Co4HfZrSi2Ge2 (Amm2)

Co4HfZrSi2Ge2 was modelled from Co4HfZrSi4 (Cmmm; itself made from Co2HfSi2 by substitution) by replacing 50% of the Si by Ge in an ordered pattern.

GPAW relaxed the cell in PBEsol, with GPAW's PBE PAW data sets, plane waves to 650 eV, Gaussian smearing of 0.1 eV. That geometry also served for LAK (VASP). A copy was also relaxed with the machine-learned potential MACE-MPA-0 and PBE (VASP).

Computing times, on virtual CPUs of a shared server
Method | k-points | One run
PBEsol (GPAW) | 7×7×6 | 2.3 min on 6 CPUs
PBE (VASP) | 7×7×6 | not given
LAK (VASP) | 7×7×6 | not given
MACE-MPA-0 | n/a | under 1 s on 1 CPU
One run is the wall time to compute the 10-atom cell from scratch, at fixed geometry with those k-points, plus any analysis of its bands, orbitals and charges, which differs between methods.

The density of states is a broadened average over interpolated bands, and can be 20% or more from the value at the Fermi level itself. The properties listed below are for a state with no moment on Co.

Property | PBEsol | MACE-MPA-0 | LAK | PBE
Formation energy (eV/atom) | −0.684 | −0.618 | n/a | −0.612
Volume per atom (Å³) | 13.65 | 14.05 | n/a | 14.06
Bulk modulus (GPa) | n/a | 172 | n/a | n/a
Density of states within 0.4 eV of E_F (states/eV per atom) | 0.63 | n/a | 0.47 | 0.66

It has no band gap in PBEsol.

At 0 K, MACE-MPA-0 finds no imaginary vibration in a supercell of 80 atoms.

The crystal is orthorhombic (Amm2). Its primitive cell in JSON:
{"lattice_angstrom": [[0.0, 2.6465, -4.8771], [0.0, 2.6465, 4.8771], [5.2885, 0.0, 0.0]], "species": ["Si", "Si", "Ge", "Ge", "Co", "Co", "Co", "Co", "Zr", "Hf"], "fractional": [[0.3726, 0.6274, 0.0], [0.1277, 0.8723, 0.5], [0.6153, 0.3847, 0.0], [0.8844, 0.1156, 0.5], [0.498, 0.9981, 0.7504], [0.0019, 0.502, 0.7504], [0.0019, 0.502, 0.2496], [0.498, 0.9981, 0.2496], [0.4981, 0.5019, 0.5], [0.0021, 0.9979, 0.0]]}